Relaxed structures: NiW3B4

Shear strain was applied to NiW3B4 between [100] and [010]. The strain is the decrease of the right angle between them, in hundredths of a radian. Indices refer to the conventional cell of the ordered crystal (Cm). Only the atoms relaxed in the strained cells.

NiW3B4 (Cm), relaxed in HISS:
{"group": "Cm", "cell": {"a": 6.469, "b": 5.998, "c": 4.291, "beta": 109.24}, "sites": [["B", "2a", 0.0839, 0.5, 0.8693], ["B", "2a", 0.0861, 0, 0.8705], ["B", "4b", 0.1517, 0.255, 0.1266], ["Ni", "2a", 0.4925, 0.5, 0.3036], ["W", "2a", 0.4323, 0, 0.2828], ["W", "4b", 0.3009, 0.2623, 0.7104]]}

NiW3B4 (Cm), +1.8% shear strain between [100] and [010], relaxed in r2SCAN:
8
Lattice="3.2193 -2.986 0.0065 -3.2738 -3.0443 -0.0067 1.4397 0.013 -4.0801" pbc="T T T"
B -0.205 -2.231 -3.575
B 3.033 -2.277 -3.547
W 1.368 -3.77 -2.923
Ni 1.766 -0.704 -2.845
W -0.132 -5.353 -1.187
W -0.076 -2.186 -1.182
B -1.716 -3.785 -0.538
B 1.504 -3.764 -0.525

NiW3B4 (Cm), +1.8% shear strain between [100] and [010], relaxed in PBEsol:
8
Lattice="3.2007 -2.977 0.0001 -3.2549 -3.0351 -0.0001 1.4396 0.013 -4.078" pbc="T T T"
B -0.188 -2.223 -3.564
B 3.028 -2.272 -3.543
W 1.37 -3.763 -2.917
Ni 1.729 -0.697 -2.862
W -0.127 -5.333 -1.187
W -0.069 -2.182 -1.182
B -1.699 -3.772 -0.529
B 1.498 -3.754 -0.526

NiW3B4 (Cm), +1.8% shear strain between [100] and [010], relaxed in r2SCAN+rVV10:
8
Lattice="3.2101 -2.9805 0.0038 -3.2644 -3.0387 -0.0038 1.4391 0.013 -4.0772" pbc="T T T"
B -0.199 -2.227 -3.568
B 3.029 -2.272 -3.543
W 1.369 -3.764 -2.919
Ni 1.752 -0.703 -2.849
W -0.129 -5.339 -1.187
W -0.075 -2.185 -1.183
B -1.71 -3.778 -0.537
B 1.503 -3.757 -0.523

NiW3B4 (Cm), +1.8% shear strain between [100] and [010], relaxed in HISS:
8
Lattice="3.2074 -2.9694 0.011 -3.2616 -3.0274 -0.0112 1.4286 0.0129 -4.0459" pbc="T T T"
B 3.015 -2.256 -3.518
B -0.214 -2.224 -3.548
W 1.361 -3.745 -2.901
Ni 1.747 -0.71 -2.815
W -0.124 -5.321 -1.175
W -0.075 -2.174 -1.173
B -1.718 -3.765 -0.53
B 1.504 -3.74 -0.525

NiW3B4 (Cm), +3.6% shear strain between [100] and [010], relaxed in r2SCAN:
8
Lattice="3.1921 -2.9569 0.0065 -3.301 -3.0735 -0.0067 1.4397 0.026 -4.0801" pbc="T T T"
B -0.221 -2.237 -3.586
B 3.01 -2.256 -3.536
W 1.333 -3.77 -2.924
Ni -1.541 -3.731 -2.85
W -0.193 -5.355 -1.189
W -0.083 -2.184 -1.181
B -1.752 -3.8 -0.537
B 1.469 -3.758 -0.526

NiW3B4 (Cm), +3.6% shear strain between [100] and [010], relaxed in PBEsol:
8
Lattice="3.1737 -2.9479 0.0001 -3.2819 -3.0641 -0.0001 1.4396 0.0259 -4.078" pbc="T T T"
B -0.203 -2.229 -3.575
B 3.004 -2.252 -3.532
W 1.335 -3.764 -2.918
Ni 1.726 -0.649 -2.859
W -0.188 -5.335 -1.19
W -0.075 -2.179 -1.181
B -1.734 -3.788 -0.528
B 1.462 -3.749 -0.528

NiW3B4 (Cm), +3.6% shear strain between [100] and [010], relaxed in r2SCAN+rVV10:
8
Lattice="3.183 -2.9514 0.0037 -3.2915 -3.0678 -0.0039 1.4391 0.0259 -4.0772" pbc="T T T"
B -0.215 -2.233 -3.579
B 3.006 -2.252 -3.533
W 1.334 -3.763 -2.92
Ni -1.544 -3.724 -2.851
W -0.189 -5.342 -1.189
W -0.083 -2.182 -1.181
B -1.745 -3.794 -0.536
B 1.467 -3.75 -0.525

NiW3B4 (Cm), +3.6% shear strain between [100] and [010], relaxed in HISS:
8
Lattice="3.1803 -2.9405 0.0109 -3.2887 -3.0564 -0.0113 1.4286 0.0258 -4.0459" pbc="T T T"
B -0.231 -2.229 -3.558
B 2.994 -2.235 -3.508
W 1.326 -3.741 -2.901
Ni -1.546 -3.728 -2.826
W -0.182 -5.322 -1.176
W -0.085 -2.171 -1.173
B -1.753 -3.782 -0.528
B 1.468 -3.732 -0.526

NiW3B4 (Cm), +5.4% shear strain between [100] and [010], relaxed in r2SCAN:
8
Lattice="3.1649 -2.9278 0.0064 -3.3282 -3.1026 -0.0068 1.4397 0.039 -4.0801" pbc="T T T"
B -0.238 -2.242 -3.596
B 2.988 -2.235 -3.526
W 1.297 -3.767 -2.925
Ni -1.571 -3.718 -2.847
W -0.251 -5.359 -1.191
W -0.091 -2.179 -1.18
B -1.787 -3.817 -0.535
B 1.431 -3.751 -0.528

NiW3B4 (Cm), +5.4% shear strain between [100] and [010], relaxed in PBEsol:
8
Lattice="3.1466 -2.9189 0.0001 -3.309 -3.0932 -0.0001 1.4396 0.0389 -4.078" pbc="T T T"
B -0.219 -2.234 -3.586
B 2.981 -2.232 -3.522
W 1.298 -3.764 -2.92
Ni -1.583 -3.698 -2.853
W -0.248 -5.34 -1.192
W -0.082 -2.173 -1.18
B -1.77 -3.803 -0.527
B 1.423 -3.742 -0.531

NiW3B4 (Cm), +5.4% shear strain between [100] and [010], relaxed in r2SCAN+rVV10:
8
Lattice="3.1558 -2.9223 0.0037 -3.3186 -3.0968 -0.0039 1.4391 0.0389 -4.0772" pbc="T T T"
B -0.231 -2.238 -3.589
B 2.984 -2.231 -3.524
W 1.298 -3.761 -2.921
Ni -1.573 -3.71 -2.848
W -0.248 -5.346 -1.191
W -0.091 -2.178 -1.181
B -1.781 -3.81 -0.534
B 1.429 -3.744 -0.527

NiW3B4 (Cm), +5.4% shear strain between [100] and [010], relaxed in HISS:
8
Lattice="3.1532 -2.9115 0.0108 -3.3158 -3.0853 -0.0114 1.4286 0.0388 -4.0459" pbc="T T T"
B -0.247 -2.232 -3.568
B 2.973 -2.214 -3.5
W 1.29 -3.738 -2.902
Ni -1.577 -3.72 -2.824
W -0.239 -5.326 -1.178
W -0.094 -2.165 -1.173
B -1.788 -3.799 -0.526
B 1.43 -3.724 -0.527

NiW3B4 (Cm), +5.4% shear strain between [100] and [010], relaxed in HSE06:
8
Lattice="3.162 -2.9226 0.0104 -3.3252 -3.0971 -0.0109 1.4333 0.0389 -4.0628" pbc="T T T"
B -0.244 -2.239 -3.583
B 2.98 -2.226 -3.51
W 1.292 -3.757 -2.914
Ni -1.582 -3.726 -2.835
W -0.244 -5.349 -1.185
W -0.089 -2.17 -1.178
B -1.789 -3.812 -0.529
B 1.431 -3.74 -0.53
